Tetragonal LiInGeS4 from first principles

This crystal was built from AgInGeS4 (I-4) by replacing Ag by Au, then replacing Au by Li.

VASP relaxed the cell in PBEsol, with PBE PAW potentials (Li_sv, S, Ge_d, In_d), a 520 eV cutoff, Gaussian smearing of 0.02 eV. A copy was also relaxed with the hybrid HSE06 (VASP), the machine-learned potential PET-OMAD-S+D3(BJ) and r2SCAN (VASP).

Computing times, on virtual CPUs of a shared Intel Xeon server
Method | k-points | One run
PBEsol (VASP) | 6×6×6 | 2.2 min on 1 CPU
r2SCAN (VASP) | 6×6×6 | 2.6 min on 4 CPUs
HSE06 (VASP) | 3×3×3 | 2.4 min on 12 CPUs
PET-OMAD-S+D3(BJ) | n/a | under 1 s on 1 CPU
One run is the wall time to compute the 7-atom cell from scratch, at fixed geometry with those k-points, plus any analysis of its bands, orbitals and charges, which differs between methods. Semilocal runs correct the energies, forces and stresses of HSE06 (VASP) for a coarse k-mesh, and a single run's time leaves them out.

The formation energy's elemental references include the S8 molecule. The HSE06 k-mesh is coarse, which can put its gap about 0.05 eV off.

The crystal is tetragonal, I-4 (No. 82), with a = 5.805 Å, c = 9.698 Å. Its sites are S 8g (0.262, 0.233, 0.137); Ge 2d (1/2, 0, 1/4); Li 2a (0, 0, 0); In 2b (0, 0, 1/2). Li has 4 S at 2.43 Å; In has 4 S at 2.47 Å; Ge has 4 S at 2.22 Å.

Property | PBEsol | HSE06 | PET-OMAD-S+D3(BJ) | r2SCAN
Band gap (eV) | 2.53 | 3.75 | n/a | 3.07
Formation energy (eV/atom) | −0.687 | −0.770 | −0.775 | n/a
Volume per atom (Å³) | 23.35 | 24.09 | 21.95 | 23.89
Mean static permittivity | 8.4 | n/a | n/a | n/a
Bulk modulus (GPa) | 27 | n/a | 33 | n/a
Harmonic-mean electron mass (m_e) | 0.350 | 0.371 | n/a | n/a

In PBEsol the gap is indirect; the valence edge is mainly S p; the conduction edge is mainly S p and S s. The hybrid LC-ωPBE in the program VASP has no result, as it failed a test of convergence.

At 0 K, PBEsol finds no imaginary vibration at the zone centre.